Relaxed structures: Hf4ZrS5Se5

In Hf4ZrS5Se5, one S atom in 15 (site 2 of 5) was replaced by Te or I. All runs used one cell of 45 atoms, in which the atoms and the lattice relaxed.

Te substituting for S (site 2 of 5) in Hf4ZrS5Se5 (P3m1), 1 in 15, relaxed in r2SCAN+D3(BJ):
{"group": "P31m", "cell": {"a": 6.423, "c": 30.52}, "sites": [["Hf", "3c", 0, 0.3331, 0.198], ["Hf", "3c", 0, 0.3333, 0.0014], ["Hf", "3c", 0, "1/3", 0.7949], ["Hf", "3c", 0, 0.3414, 0.4082], ["S", "1a", 0, 0, 0.5513], ["S", "1a", 0, 0, 0.7498], ["S", "2b", "1/3", "2/3", 0.3617], ["S", "2b", "1/3", "2/3", 0.5513], ["S", "2b", "1/3", "2/3", 0.7498], ["S", "3c", 0, 0.6667, 0.0465], ["S", "3c", 0, 0.6732, 0.4533], ["Se", "1a", 0, 0, 0.1465], ["Se", "1a", 0, 0, 0.949], ["Se", "2b", "1/3", "2/3", 0.1464], ["Se", "2b", "1/3", "2/3", 0.949], ["Se", "3c", 0, 0.6654, 0.2497], ["Se", "3c", 0, 0.6667, 0.6503], ["Se", "3c", 0, "2/3", 0.8472], ["Te", "1a", 0, 0, 0.3469], ["Zr", "3c", 0, 0.3333, 0.5971]]}

Te substituting for S (site 2 of 5) in Hf4ZrS5Se5 (P3m1), 1 in 15, relaxed in rVV10:
{"group": "P31m", "cell": {"a": 6.49, "c": 30.46}, "sites": [["Hf", "3c", 0, 0.333, 0.1981], ["Hf", "3c", 0, 0.3333, 0.0015], ["Hf", "3c", 0, "1/3", 0.7946], ["Hf", "3c", 0, 0.3416, 0.4084], ["S", "1a", 0, 0, 0.5506], ["S", "1a", 0, 0, 0.749], ["S", "2b", "1/3", "2/3", 0.3611], ["S", "2b", "1/3", "2/3", 0.5505], ["S", "2b", "1/3", "2/3", 0.749], ["S", "3c", 0, 0.6667, 0.0472], ["S", "3c", 0, 0.6733, 0.4542], ["Se", "1a", 0, 0, 0.1454], ["Se", "1a", 0, 0, 0.9479], ["Se", "2b", "1/3", "2/3", 0.1453], ["Se", "2b", "1/3", "2/3", 0.9479], ["Se", "3c", 0, 0.6651, 0.2509], ["Se", "3c", 0, 0.6667, 0.6512], ["Se", "3c", 0, "2/3", 0.8483], ["Te", "1a", 0, 0, 0.346], ["Zr", "3c", 0, 0.3334, 0.5967]]}

I substituting for S (site 2 of 5) in Hf4ZrS5Se5 (P3m1), 1 in 15, spin-polarized, relaxed in r2SCAN+D3(BJ):
{"group": "P31m", "cell": {"a": 6.416, "c": 30.569}, "sites": [["Hf", "3c", 0, 0.333, 0.1974], ["Hf", "3c", 0, 0.3333, 0.0011], ["Hf", "3c", 0, 0.3333, 0.7948], ["Hf", "3c", 0, 0.3605, 0.4098], ["I", "1a", 0, 0, 0.3472], ["S", "1a", 0, 0, 0.5514], ["S", "1a", 0, 0, 0.7498], ["S", "2b", "1/3", "2/3", 0.3614], ["S", "2b", "1/3", "2/3", 0.5513], ["S", "2b", "1/3", "2/3", 0.7498], ["S", "3c", 0, 0.6667, 0.0462], ["S", "3c", 0, 0.6821, 0.454], ["Se", "1a", 0, 0, 0.1459], ["Se", "1a", 0, 0, 0.9488], ["Se", "2b", "1/3", "2/3", 0.1459], ["Se", "2b", "1/3", "2/3", 0.9488], ["Se", "3c", 0, 0.665, 0.2492], ["Se", "3c", 0, "2/3", 0.8472], ["Se", "3c", 0, 0.6667, 0.6505], ["Zr", "3c", 0, 0.3334, 0.5974]]}

I substituting for S (site 2 of 5) in Hf4ZrS5Se5 (P3m1), 1 in 15, spin-polarized, relaxed in rVV10:
{"group": "P31m", "cell": {"a": 6.486, "c": 30.502}, "sites": [["Hf", "3c", 0, 0.3329, 0.1975], ["Hf", "3c", 0, 0.3333, 0.0012], ["Hf", "3c", 0, 0.3333, 0.7946], ["Hf", "3c", 0, 0.3614, 0.41], ["I", "1a", 0, 0, 0.3463], ["S", "1a", 0, 0, 0.5507], ["S", "1a", 0, 0, 0.749], ["S", "2b", "1/3", "2/3", 0.3606], ["S", "2b", "1/3", "2/3", 0.5505], ["S", "2b", "1/3", "2/3", 0.749], ["S", "3c", 0, 0.6667, 0.047], ["S", "3c", 0, 0.6825, 0.4547], ["Se", "1a", 0, 0, 0.1449], ["Se", "1a", 0, 0, 0.9477], ["Se", "2b", "1/3", "2/3", 0.1449], ["Se", "2b", "1/3", "2/3", 0.9477], ["Se", "3c", 0, 0.6645, 0.2505], ["Se", "3c", 0, "2/3", 0.8482], ["Se", "3c", 0, 0.6667, 0.6513], ["Zr", "3c", 0, 0.3334, 0.597]]}
